Relaxed structures: In2NAs

Films of In2NAs with (11-20) faces were cut to different thicknesses. Each has the bulk's composition, and bare surfaces. Indices refer to the conventional cell of the ordered crystal (R3m). The in-plane lattice was held at the bulk's, and all atoms relaxed.

In2NAs (R3m), relaxed in PBEsol (VASP):
{"group": "R3m", "cell": {"a": 3.861, "c": 19.78}, "sites": [["As", "3a", 0, 0, 0.4959], ["In", "3a", 0, 0, 0.362], ["In", "3a", 0, 0, 0.8915], ["N", "3a", 0, 0, 0.0006]]}

The (11-20) surface of In2NAs (R3m), 3.9 Å film, relaxed in PBEsol (VASP):
8
Lattice="6.9597 -0.0051 0 -2.137 6.3363 0 0 0 14.9288" pbc="T T F"
As 3.315 0.104 5.922
N 5.655 3.302 6.952
In -0.88 5.336 7.11
In 3.829 2.335 7.18
In 2.761 5.503 7.749
In 0.188 2.168 7.819
N 6.723 0.134 7.976
As 2.247 3.272 9.006

The (11-20) surface of In2NAs (R3m), 5.8 Å film, relaxed in PBEsol (VASP):
12
Lattice="6.9597 -0.0051 0 -2.137 6.3363 0 0 0 16.8576" pbc="T T F"
As 1.404 6.204 6.002
In 3.879 2.361 6.606
N 5.731 3.294 6.718
In -0.974 5.375 6.885
N 6.848 0.088 8.429
In -0.241 2.337 8.429
As 2.223 3.217 8.429
In 2.575 5.794 8.429
In -0.974 5.375 9.973
N 5.731 3.294 10.139
In 3.879 2.361 10.252
As 1.404 6.204 10.856

The (11-20) surface of In2NAs (R3m), 7.7 Å film, relaxed in PBEsol (VASP):
16
Lattice="6.9597 -0.0051 0 -2.137 6.3363 0 0 0 18.7864" pbc="T T F"
As 1.375 6.234 5.823
In 3.885 2.304 6.731
N 5.701 3.316 6.946
In -0.855 5.394 7.029
In 2.678 5.705 8.107
N 6.867 0.059 8.393
In -0.23 2.296 8.498
As 2.281 3.182 8.551
As 3.35 0.014 10.236
In -1.298 5.464 10.289
N 5.799 3.227 10.393
In 3.746 2.537 10.68
N 6.769 0.147 11.84
In 0.213 2.226 11.757
In 2.817 5.472 12.055
As 2.443 3.066 12.963
